Relaxed structures: GeBi2Sb2Te7

In GeBi2Sb2Te7, one Te atom in 21 (site 5 of 7) was replaced by As or I. All runs used one cell of 36 atoms, in which the atoms and the lattice relaxed.

As substituting for Te (site 5 of 7) in GeBi2Sb2Te7 (P3m1), 1 in 21, relaxed in rev-vdW-DF2 (VASP) (doubtful):
{"group": "P31m", "cell": {"a": 7.477, "c": 23.638}, "sites": [["As", "1a", 0, 0, 0.5661], ["Bi", "3c", 0, 0.3254, 0.6517], ["Bi", "3c", 0, 0.3326, 0.9157], ["Ge", "3c", 0, 0.7006, 0.5026], ["Sb", "1a", 0, 0, 0.0885], ["Sb", "1a", 0, 0, 0.3479], ["Sb", "2b", "1/3", "2/3", 0.0887], ["Sb", "2b", "1/3", "2/3", 0.3427], ["Te", "1a", 0, 0, 0.8388], ["Te", "2b", "1/3", "2/3", 0.5652], ["Te", "2b", "1/3", "2/3", 0.8395], ["Te", "3c", 0, 0.3333, 0.1615], ["Te", "3c", 0, 0.3343, 0.4274], ["Te", "3c", 0, 0.6616, 0.7281], ["Te", "3c", 0, 0.6662, 0.0043], ["Te", "3c", 0, 0.6671, 0.2708]]}

I substituting for Te (site 5 of 7) in GeBi2Sb2Te7 (P3m1), 1 in 21, relaxed in rev-vdW-DF2 (VASP):
{"group": "P31m", "cell": {"a": 7.61, "c": 23.449}, "sites": [["Bi", "3c", 0, 0.3344, 0.9197], ["Bi", "3c", 0, 0.3449, 0.6569], ["Ge", "3c", 0, 0.647, 0.4906], ["I", "1a", 0, 0, 0.5677], ["Sb", "1a", 0, 0, 0.0897], ["Sb", "1a", 0, 0, 0.3365], ["Sb", "2b", "1/3", "2/3", 0.0894], ["Sb", "2b", "1/3", "2/3", 0.3408], ["Te", "1a", 0, 0, 0.8453], ["Te", "2b", "1/3", "2/3", 0.5665], ["Te", "2b", "1/3", "2/3", 0.8445], ["Te", "3c", 0, 0.3305, 0.4248], ["Te", "3c", 0, 0.3335, 0.1608], ["Te", "3c", 0, 0.6654, 0.2687], ["Te", "3c", 0, 0.667, 0.0068], ["Te", "3c", 0, 0.6688, 0.7311]]}
